Relaxed structures: In5AlAs6

In In5AlAs6, a fraction x of the As atoms was replaced by P. Every composition used one cell of 12 atoms with 6 of these sites, and the atoms and the lattice relaxed.

In5AlAs6 (R3), relaxed in PBEsol (GPAW):
{"group": "R3", "cell": {"a": 7.339, "c": 20.9}, "sites": [["Al", "3a", 0, 0, 0.6667], ["As", "3a", 0, 0, 0.1282], ["As", "3a", 0, 0, 0.4559], ["As", "3a", 0, 0, 0.7859], ["As", "9b", 0.0036, 0.6841, 0.6266], ["In", "3a", 0, 0, 0.0026], ["In", "3a", 0, 0, 0.3305], ["In", "9b", 0.0054, 0.6715, 0.5005]]}

In5AlAs4P2 (P1), relaxed in PBEsol (GPAW):
12
Lattice="3.6309 2.0883 6.8855 -3.6248 2.0819 6.8843 -0.0025 -4.1914 6.8914" pbc="T T T"
P -0.012 0.014 2.635
In 0.042 0.033 6.847
In 3.579 2.106 6.967
As 0.014 -0.005 9.453
In -2.447 -0.001 10.291
In 1.208 -2.124 10.377
In 1.231 2.104 10.356
P 1.182 -2.011 12.941
As -2.31 -0.042 12.92
As 1.149 2 12.976
Al 0.027 -0.076 13.728
As -0.012 -0.031 16.216

In5AlAs4P2 (P1), relaxed in r2SCAN (VASP):
12
Lattice="3.6475 2.0975 6.9188 -3.6405 2.0907 6.9171 -0.0023 -4.2108 6.9249" pbc="T T T"
P -0.009 0.013 2.649
In 0.038 0.033 6.877
In 3.597 2.113 6.999
As 0.014 -0.007 9.493
In -2.453 -0.004 10.346
In 1.215 -2.131 10.426
In 1.235 2.11 10.402
P 1.181 -2.01 13.008
As -2.31 -0.043 12.988
As 1.148 1.999 13.035
Al 0.027 -0.074 13.801
As -0.009 -0.031 16.29

In5AlAs2P4 (P1), relaxed in PBEsol (GPAW):
12
Lattice="3.5923 2.0655 6.8097 -3.584 2.0657 6.8052 0.0043 -4.1358 6.8088" pbc="T T T"
P -0.018 -0.001 2.585
In -0.013 0.051 6.803
In 3.553 2.027 6.847
P 0.009 0.012 9.338
In 1.166 -2.053 10.21
In -2.361 0.017 10.189
In 1.203 2.027 10.268
P 1.161 -1.972 12.771
As -2.271 -0.011 12.804
P 1.148 1.975 12.82
Al 0.073 -0.013 13.577
As 0.015 -0.021 16.053

In5AlAs2P4 (P1), relaxed in r2SCAN (VASP):
12
Lattice="3.6103 2.0753 6.8438 -3.6003 2.0754 6.8385 0.0051 -4.1552 6.8425" pbc="T T T"
P -0.015 -0.001 2.601
In -0.013 0.048 6.833
In 3.572 2.037 6.883
P 0.011 0.011 9.38
In -2.369 0.015 10.24
In 1.176 -2.06 10.263
In 1.207 2.037 10.315
P 1.163 -1.971 12.841
As -2.271 -0.012 12.868
P 1.148 1.975 12.883
Al 0.072 -0.012 13.648
As 0.017 -0.019 16.126

In5AlAsP5 (R3), relaxed in PBEsol (GPAW):
{"group": "R3", "cell": {"a": 7.126, "c": 20.313}, "sites": [["Al", "3a", 0, 0, 0.6638], ["As", "3a", 0, 0, 0.7857], ["In", "3a", 0, 0, 0.0012], ["In", "3a", 0, 0, 0.3324], ["In", "9b", 0.0056, 0.6696, 0.168], ["P", "3a", 0, 0, 0.1265], ["P", "3a", 0, 0, 0.4571], ["P", "9b", 0.0013, 0.6825, 0.6267]]}

In5AlAsP5 (R3), relaxed in r2SCAN (VASP):
{"group": "R3", "cell": {"a": 7.16, "c": 20.416}, "sites": [["Al", "3a", 0, 0, 0.336], ["As", "3a", 0, 0, 0.2146], ["In", "3a", 0, 0, 0.6677], ["In", "3a", 0, 0, 0.9987], ["In", "9b", 0.0025, 0.6722, 0.4987], ["P", "3a", 0, 0, 0.5431], ["P", "3a", 0, 0, 0.8733], ["P", "9b", 0.0175, 0.6681, 0.0398]]}

In5AlP6 (R3), relaxed in PBEsol (GPAW):
{"group": "R3", "cell": {"a": 7.088, "c": 20.168}, "sites": [["Al", "3a", 0, 0, 0.3334], ["In", "3a", 0, 0, 0.6693], ["In", "3a", 0, 0, 0.9976], ["In", "9b", 0.0006, 0.6619, 0.8329], ["P", "3a", 0, 0, 0.2143], ["P", "3a", 0, 0, 0.5439], ["P", "3a", 0, 0, 0.8719], ["P", "9b", 0.0181, 0.6701, 0.04]]}
